Computed properties of BaCaMg4As4 (Cmmm)

BaCaMg4As4 was built from BaMg2Bi2 (I4/mmm) by replacing 50% of the Ba by Ca in an ordered pattern, then replacing Bi by As.

How was it computed?
HSE06: hybrid DFT (VASP), gave the structure
r2SCAN: meta-GGA DFT (VASP), relaxed for itself
PET-OMAD-S: machine-learned potential, relaxed for itself
PBEsol: plane-wave DFT (VASP), relaxed for itself

Computing times, on virtual CPUs of a shared Intel Xeon server
Method | k-points | One run
HSE06 (VASP) | 3×3×3 | 4.3 min on 12 CPUs
PBEsol (VASP) | 5×6×6 | 4.5 min on 1 CPU
r2SCAN (VASP) | 5×6×6 | 4.5 min on 2 CPUs
LAK (VASP) | 5×6×6 | 18 min on 1 CPU
PET-OMAD-S | n/a | under 1 s on 1 CPU
One run is the wall time to compute the 10-atom cell from scratch, at fixed geometry with those k-points, plus any analysis of its bands, orbitals and charges, which differs between methods. Semilocal runs correct the energies, forces and stresses of HSE06 (VASP) for a coarse k-mesh, and a single run's time leaves them out.

A machine-learned potential finds that this structure, once disturbed, distorts and gains at least 28 meV per atom. The HSE06 k-mesh is coarse, which can put its gap about 0.05 eV off.

What does the calculation predict?
Method | Band gap (eV) | Formation energy (eV/atom) | Volume per atom (Å³) | Harmonic-mean electron mass (m_e)
HSE06 | 1.00 | −0.965 | 24.48 | n/a
r2SCAN | 0.85 | −1.010 | 24.59 | 0.290
PET-OMAD-S | n/a | −0.829 | 23.93 | n/a
PBEsol | 0.25 | −0.830 | 23.93 | n/a

In HSE06 the gap is indirect.

What is known of its stability?
At 0 K, PET-OMAD-S finds almost no stiffness against one strain.

Where are the atoms?
{"space_group": "Cmmm (No. 65)", "abc_angstrom": [6.018, 13.54, 6.009], "angles": [90, 90, 90], "sites": [["Mg", "8m", 0.25, 0.25, 0.2508], ["Ca", "2a", 0, 0, 0], ["Ba", "2c", 0, 0.5, 0.5], ["As", "4i", 0, 0.3676, 0], ["As", "4j", 0, 0.1315, 0.5]]}